Relaxed structures: SnGe

Shear strain was applied to SnGe between [100] and [010]. The strain is the decrease of the right angle between them, in hundredths of a radian. Indices refer to the conventional cell of the ordered crystal (Pmma). On the cubic axes of the simpler crystal in which Ge and Sn aren't told apart, [010] is of the type <110> and [100] is of the type <110>. Only the atoms relaxed in the strained cells.

SnGe (Pmma), relaxed in PBE (our DFT code):
{"group": "Pmma", "cell": {"a": 4.374, "b": 4.402, "c": 6.258}, "sites": [["Ge", "2f", 0.25, 0.5, 0.3906], ["Sn", "2e", 0.25, 0, 0.1429]]}

SnGe (Pmma), relaxed in PBE+D3 (VASP):
{"group": "Pmma", "cell": {"a": 4.366, "b": 4.385, "c": 6.233}, "sites": [["Ge", "2f", 0.25, 0.5, 0.3901], ["Sn", "2e", 0.25, 0, 0.142]]}

SnGe (Pmma), +0.75% shear strain between [100] and [010], relaxed in PBE (our DFT code):
{"group": "P2/c", "cell": {"a": 4.402, "b": 6.256, "c": 4.376, "beta": 90.43}, "sites": [["Ge", "2f", 0.5, 0.3907, 0.25], ["Sn", "2e", 0, 0.1429, 0.25]]}

SnGe (Pmma), +0.75% shear strain between [100] and [010], relaxed in PBE+D3(BJ) (CP2K):
{"group": "P2/c", "cell": {"a": 4.366, "b": 6.203, "c": 4.341, "beta": 90.43}, "sites": [["Ge", "2f", 0.5, 0.3907, 0.25], ["Sn", "2e", 0, 0.1424, 0.25]]}

SnGe (Pmma), +1.5% shear strain between [100] and [010], relaxed in PBE (our DFT code):
{"group": "P2/c", "cell": {"a": 4.403, "b": 6.256, "c": 4.376, "beta": 90.86}, "sites": [["Ge", "2f", 0.5, 0.3907, 0.25], ["Sn", "2e", 0, 0.1429, 0.25]]}

SnGe (Pmma), +1.5% shear strain between [100] and [010], relaxed in PBE+D3(BJ) (CP2K):
{"group": "P2/c", "cell": {"a": 4.366, "b": 6.203, "c": 4.341, "beta": 90.86}, "sites": [["Ge", "2f", 0.5, 0.3907, 0.25], ["Sn", "2e", 0, 0.1424, 0.25]]}

SnGe (Pmma), +2.25% shear strain between [100] and [010], relaxed in PBE (our DFT code):
{"group": "P2/c", "cell": {"a": 4.403, "b": 6.256, "c": 4.376, "beta": 91.29}, "sites": [["Ge", "2f", 0.5, 0.3907, 0.25], ["Sn", "2e", 0, 0.1429, 0.25]]}

SnGe (Pmma), +2.25% shear strain between [100] and [010], relaxed in PBE+D3 (VASP):
{"group": "P2/c", "cell": {"a": 4.385, "b": 6.233, "c": 4.366, "beta": 91.29}, "sites": [["Ge", "2f", 0.5, 0.3901, 0.25], ["Sn", "2e", 0, 0.142, 0.25]]}

SnGe (Pmma), +2.25% shear strain between [100] and [010], relaxed in r2SCAN (our DFT code):
{"group": "P2/c", "cell": {"a": 4.34, "b": 6.168, "c": 4.315, "beta": 91.29}, "sites": [["Ge", "2f", 0.5, 0.3906, 0.25], ["Sn", "2e", 0, 0.1427, 0.25]]}

SnGe (Pmma), +2.25% shear strain between [100] and [010], relaxed in PBE+D3(BJ) (CP2K):
{"group": "P2/c", "cell": {"a": 4.366, "b": 6.203, "c": 4.341, "beta": 91.29}, "sites": [["Ge", "2f", 0.5, 0.3907, 0.25], ["Sn", "2e", 0, 0.1424, 0.25]]}
